Relaxed structures from a DFT study of Mo on Mg's site in MgAl2O4 (Fd-3m)

They can include metastable forms and reference structures, such as a clean host or a free molecule. Learned potentials proposed many of the starting structures, and made any amorphous part.

A periodic cell (Al24Mg11MoO48, charge -1, net moment 5 μB), relaxed in DD-RSH-CAM:
84
Lattice="-8.0847 -4.0424 4.0424 -4.0424 4.0424 8.0847 -4.0424 8.0847 -4.0424" pbc="T T T"
Al -4.078 6.065 -2.003
O -6.007 6.155 -1.88
O -9.921 3.839 -0.206
O -4.198 6.154 -0.069
O -6.002 7.961 -0.074
Al -2.096 2.035 -0.026
Al -8.092 4.034 -0.006
Al -6.091 6.062 0.015
O -3.978 1.902 0.115
O -6.192 4.149 0.13
O -7.971 5.944 0.138
Mg -7.078 1.014 1.005
Mo -11.141 5.223 1.012
Mg -7.1 9.111 1.008
O -3.984 0.093 1.925
O -10.247 1.917 1.906
O -2.198 1.899 1.906
O -7.972 4.157 1.921
O -6.187 5.947 1.932
Al -2.07 -0.016 2.046
Al -4.077 2.006 2.032
Al -6.084 4.037 2.028
O -8.236 -0.076 2.099
O -5.971 2.135 2.139
O -4.184 3.921 2.139
Al -8.061 6.083 2.06
O -12.359 3.839 2.232
O -8.186 8.016 2.159
O -9.861 6.268 2.292
Mg -9.145 3.062 3.009
Mg -5.08 7.092 3.039
Mg -5.131 -1.067 3.092
O -8.38 -1.825 3.773
O -10.054 -0.076 3.916
O -4.185 2.137 3.928
O -5.968 3.924 3.93
Al -8.129 0.028 4.024
Al -4.053 4.03 4.033
O -8.164 6.216 3.989
O -9.994 8.016 3.968
Al -6.091 2.033 4.05
Al -12.159 4.033 4.061
Al -10.093 6.083 4.092
Al -8.095 8.111 4.058
O -6.206 0.156 4.163
O -8.003 1.936 4.15
O -10.232 4.157 4.182
O -12.015 5.944 4.182
O -6.192 8.224 4.154
O -7.987 10.005 4.165
Mg -11.148 1.013 5.075
Mg -7.099 5.033 5.054
Mg -11.145 9.111 5.054
O -7.989 0.156 5.947
O -3.95 4.155 5.921
O -6.191 1.939 5.963
O -12.023 4.148 5.961
O -10.221 5.946 5.966
O -7.999 8.224 5.961
Al -6.063 0.032 6.091
Al -8.103 2.033 6.062
Al -10.125 4.037 6.069
Al -12.138 6.061 6.062
O -14.034 6.155 6.145
O -6.031 6.21 6.122
Al -6.099 8.107 6.054
O -10.015 2.135 6.182
O -8.223 3.924 6.185
O -12.227 7.962 6.152
Mg -9.061 -1.067 7.022
Mg -5.048 3.069 7.106
Mg -9.114 7.092 7.073
O -8.225 2.137 7.969
O -10.014 3.921 7.969
O -12.223 6.154 7.955
Al -10.121 2.006 8.076
Al -8.12 4.03 8.1
Al -14.156 6.065 8.074
O -10.227 0.093 8.168
O -12.038 1.902 8.175
O -6.232 4.155 8.203
O -10.247 1.899 9.955
Al -10.107 -0.016 10.082
Al -12.18 2.034 10.057

A periodic cell (Al24Mg11MoO48, charge -2, net moment 4 μB), relaxed in DD-RSH-CAM:
84
Lattice="-8.0847 -4.0424 4.0424 -4.0424 4.0424 8.0847 -4.0424 8.0847 -4.0424" pbc="T T T"
Al -4.032 6.087 -2.001
Al -6.138 8.037 -1.992
O -5.976 6.143 -1.858
O -9.938 3.885 -0.187
O -4.15 6.168 -0.084
O -5.977 7.963 -0.082
Al -2.084 1.905 -0.032
Al -8.099 4.055 -0.009
Al -6.07 6.067 0.012
O -3.985 1.875 0.109
O -6.189 4.162 0.116
O -7.97 5.96 0.134
Mo -11.242 5.51 0.881
Mg -7.097 0.981 1.048
Mg -7.094 9.145 0.989
O -2.206 1.838 1.893
O -10.176 1.893 1.946
O -7.967 4.177 1.917
O -6.171 5.959 1.912
O -4.068 0.088 1.975
Al -4.087 1.979 2.01
Al -6.07 4.042 2.005
Al -8.056 6.102 2.045
Al -10.071 -0.023 2.051
O -5.982 2.156 2.123
O -4.165 3.921 2.07
Al -10.026 8.224 2.096
O -8.165 -0.215 2.172
O -12.309 3.885 2.184
O -9.877 6.292 2.245
O -8.125 8.034 2.195
Mg -9.083 3.05 3.04
Mg -5.052 7.092 3.025
Mg -5.219 -1.063 3.128
O -8.593 -2.847 3.53
O -4.133 2.156 3.855
O -5.937 3.957 3.888
Al -3.972 4.006 3.938
O -9.95 -0.215 3.957
Al -12.131 4.055 4.024
O -8.159 6.214 3.964
O -9.928 8.034 3.998
Al -6.028 2.103 4.084
Al -10.077 6.102 4.066
Al -8.041 8.125 4.082
Al -7.939 -0.06 4.183
O -7.939 1.935 4.183
O -10.205 4.176 4.155
O -11.988 5.96 4.153
O -6.138 8.233 4.173
O -7.932 10.031 4.19
O -6.012 0.309 4.261
Mg -11.074 0.981 5.026
Mg -7.095 5.026 5.027
Mg -11.134 9.145 5.028
O -3.823 3.986 5.725
O -12.007 4.162 5.934
O -6.109 2.075 6.013
O -10.21 5.959 5.952
Al -14.115 8.037 5.984
O -7.95 8.233 5.984
O -7.861 0.309 6.111
Al -8.038 2.103 6.094
O -9.999 2.156 6.141
Al -10.118 4.042 6.052
O -13.98 6.143 6.147
Al -12.11 6.067 6.053
O -6.051 6.216 6.07
O -12.204 7.963 6.145
O -8.234 3.957 6.186
Mg -8.994 -1.063 6.903
Mg -9.098 7.092 7.07
Mg -4.954 3.27 7.168
Al -10.113 1.979 8.035
O -8.268 2.156 7.99
O -10.053 3.921 7.957
O -12.207 6.168 7.973
O -10.147 0.088 8.055
O -12.014 1.875 8.138
Al -14.123 6.087 8.09
Al -8.184 4.006 8.151
O -6.397 3.987 8.299
O -10.23 1.838 9.917
Al -12.155 1.905 10.038

A periodic cell (Al24Mg11MoO48, charge -3, net moment 3 μB), relaxed in DD-RSH-CAM:
84
Lattice="-8.0847 -4.0424 4.0424 -4.0424 4.0424 8.0847 -4.0424 8.0847 -4.0424" pbc="T T T"
Al -2.078 4.057 -1.965
Al -4.118 6.068 -2.013
O -6.044 6.136 -1.859
O -9.926 3.856 -0.155
O -4.214 6.16 -0.091
O -6.02 7.934 -0.06
Al -8.097 3.991 0.029
Al -6.115 6.047 0.037
O -3.997 1.888 0.139
Al -2.001 1.963 0.118
O -6.194 4.138 0.164
O -7.986 5.922 0.16
Mg -7.124 9.118 1.006
Mg -7.092 0.947 1.076
O -10.296 1.919 1.934
O -7.988 4.153 1.942
O -4.072 0.079 1.955
O -2.316 1.824 2.021
Al -4.128 1.982 2.043
O -6.203 5.955 1.952
Al -8.148 6.077 2.036
O -8.34 -0.059 2.148
Al -2.16 -0.048 2.068
O -4.198 3.942 2.121
Al -6.086 4.053 2.052
O -5.993 2.153 2.156
O -12.373 3.882 2.189
O -9.985 6.261 2.187
O -8.194 8.009 2.189
Mg -9.137 3.026 3.025
Mg -5.19 -1.136 3.057
Mg -5.062 7.066 3.091
O -7.005 -1.688 3.184
O -10.091 -0.146 3.938
O -4.185 2.165 3.931
O -5.923 3.99 3.93
Al -12.176 4.035 4.036
Al -3.967 4.02 3.998
Al -10.156 6.082 4.025
O -8.236 6.195 3.952
O -10.031 8.021 3.992
Al -7.959 -0.24 4.112
Al -6.062 2.074 4.092
O -10.269 4.144 4.14
Al -8.133 8.105 4.072
O -7.936 2.016 4.157
O -12.042 5.92 4.166
O -6.225 8.199 4.182
O -8.002 9.998 4.175
O -6.076 0.255 4.256
Mo -7.58 -2.827 4.733
Mg -7.119 5.053 5.02
Mg -11.138 1 5.052
Mg -11.355 9.158 5.088
O -3.81 4.148 5.859
O -7.905 0.288 6.008
Al -8.029 2.107 5.997
O -6.103 2.056 5.974
Al -10.124 4.023 6.046
O -12.04 4.115 5.957
O -10.229 5.896 5.95
Al -14.03 8.036 6.014
O -8.028 8.203 5.971
Al -6.053 0.089 6.116
O -10.014 2.154 6.126
O -8.255 3.998 6.133
Al -12.121 5.992 6.091
O -6.014 6.172 6.125
O -14.021 6.125 6.171
O -12.107 7.787 6.238
Mg -8.985 -1.118 6.825
Mg -9.146 7.058 7.081
Mg -5.007 3.201 7.157
O -8.133 2.203 7.791
O -10.191 0.008 8.007
Al -9.983 1.924 8.008
O -10.022 3.899 7.969
O -12.249 6.082 8.028
Al -8.157 4.036 8.091
Al -14.17 6.063 8.105
O -11.926 1.924 8.245
O -6.355 4.06 8.279
O -9.462 1.616 9.682
Al -12.272 1.977 10.098

A periodic cell (Al24Mg11MoO48, charge -4, net moment 2 μB), relaxed in DD-RSH-CAM:
84
Lattice="-8.0847 -4.0424 4.0424 -4.0424 4.0424 8.0847 -4.0424 8.0847 -4.0424" pbc="T T T"
Al -4.133 6.082 -2.033
Al -2.068 4.09 -1.941
O -6.053 6.129 -1.851
O -9.924 3.859 -0.187
O -4.221 6.177 -0.097
O -6.028 7.934 -0.053
Al -8.092 3.985 0.023
Al -6.115 6.051 0.039
O -4.03 1.858 0.153
Al -2.007 1.981 0.154
O -6.187 4.143 0.16
O -7.991 5.919 0.154
Mg -7.128 9.128 1.009
Mg -7.107 0.956 1.115
O -10.366 1.981 1.921
O -7.982 4.152 1.934
O -4.113 0.065 1.985
O -2.34 1.815 2.042
Al -4.15 1.959 2.038
O -6.197 5.958 1.955
Al -8.147 6.071 2.03
Al -2.184 -0.051 2.086
O -4.199 3.942 2.105
Al -6.082 4.054 2.057
O -5.996 2.173 2.158
O -12.394 3.907 2.169
O -9.976 6.245 2.17
O -8.182 7.999 2.185
O -8.399 0.345 2.353
O -7.101 -1.579 3.041
Mg -9.114 2.976 3.011
Mg -5.231 -1.16 3.051
Mg -5.043 7.037 3.147
O -10.278 -0.192 3.922
O -4.185 2.138 3.897
O -5.883 4.009 3.933
Al -3.912 3.985 3.939
O -8.231 6.188 3.943
Al -12.17 4.033 4.023
Al -10.148 6.066 4.011
O -10.032 8.002 3.98
Al -7.915 -0.239 4.054
Al -6.05 2.107 4.118
O -10.259 4.132 4.135
Al -8.123 8.104 4.07
O -7.878 2.197 4.24
O -12.03 5.907 4.156
O -6.197 8.234 4.179
O -8.01 9.978 4.158
O -6.075 0.268 4.26
Mo -7.656 -2.766 4.657
Mg -7.119 5.044 5.018
Mg -11.153 1.022 5.059
Mg -11.343 9.147 5.082
O -3.716 3.954 5.746
O -8.049 8.211 5.943
O -7.887 0.323 5.991
Al -7.997 2.136 6.028
O -6.063 2.069 6.011
O -12.03 4.097 5.966
O -10.217 5.885 5.953
O -5.972 6.253 5.986
Al -13.985 7.974 5.987
Al -6.045 0.098 6.117
O -10.014 2.164 6.133
Al -10.116 4.013 6.054
Al -12.098 5.966 6.1
O -8.25 4.027 6.192
O -13.977 6.092 6.159
O -12.073 7.765 6.224
Mg -8.95 -1.125 6.757
Mg -9.118 7.06 7.085
Mg -4.968 3.254 7.22
O -8.148 2.196 7.814
O -10.131 0 7.931
Al -9.996 1.908 8.028
O -10.047 3.886 7.999
O -12.238 6.094 8.031
Al -8.178 4.029 8.124
Al -14.176 6.072 8.107
O -11.906 1.863 8.279
O -6.392 4.026 8.341
O -9.467 1.569 9.704
Al -12.352 1.613 10.204
